Crystal record: Sr2In6Sn (P-3m1)

The starting structure is a calculated one from the Alexandria database (agm003506458).

Method
We optimised the atoms and lattice with plane-wave r2SCAN in our DFT code, keeping the symmetry. For comparison we relaxed it with the hybrid HSE06 (our DFT code) and PBEsol (our DFT code).

Computing times, on virtual CPUs of a shared AMD EPYC server
Method | k-points | One run
r2SCAN (our DFT code) | 6×6×5 | 67 s on 1 CPU
PBEsol (our DFT code) | 6×6×5 | 35 s on 1 CPU
MS-PBEl (VASP) | 6×6×5 | not given
r2SCAN+SOC (our DFT code) | 6×6×5 | 67 s on 2 CPUs
HSE06 (our DFT code) | 6×6×5 | 46 s on 8 CPUs
One run is the wall time to compute the 9-atom cell from scratch, at fixed geometry with those k-points, plus any analysis of its bands, orbitals and charges, which differs between methods.

HSE06 tends to make a metal's bands too wide and its moments too large, so a GGA is often nearer to measurement. The density of states is a broadened average over interpolated bands, and can be 20% or more from the value at the Fermi level itself.

Properties
Property | Method and value
Formation energy (eV/atom) | r2SCAN gives −0.402, HSE06 gives −0.345, PBEsol gives −0.349
Volume per atom (Å³) | r2SCAN gives 28.71, HSE06 gives 28.94, PBEsol gives 27.83
Bulk modulus (GPa) | r2SCAN gives 41, HSE06 gives 39, PBEsol gives 42
Density of states at E_F (states/eV per atom) | r2SCAN gives 0.43, HSE06 gives 0.41, PBEsol gives 0.45

It has no band gap in r2SCAN. It has none in HSE06 either. With 8×8×7 k-points in place of 6×6×5, r2SCAN gives a density of states at E_F of 0.39 states/eV per atom.

Stability
At 0 K, PBEsol finds no imaginary vibration at the zone centre, though the machine-learned potential MACE-MPA-0 finds a vibration that is very soft or unstable.

Structure
The crystal is trigonal (P-3m1). Its primitive cell in JSON:
{"lattice_angstrom": [[6.7458, 0.0, 0.0], [-3.3729, 5.8421, 0.0], [0.0, 0.0, 6.5562]], "species": ["Sr", "Sr", "In", "In", "In", "In", "In", "In", "Sn"], "fractional": [[0.3333, 0.6667, 0.1419], [0.6667, 0.3333, 0.8581], [0.1804, 0.8196, 0.6651], [0.8196, 0.1804, 0.3349], [0.1804, 0.3608, 0.6651], [0.8196, 0.6392, 0.3349], [0.6392, 0.8196, 0.6651], [0.3608, 0.1804, 0.3349], [0.0, 0.0, 0.0]]}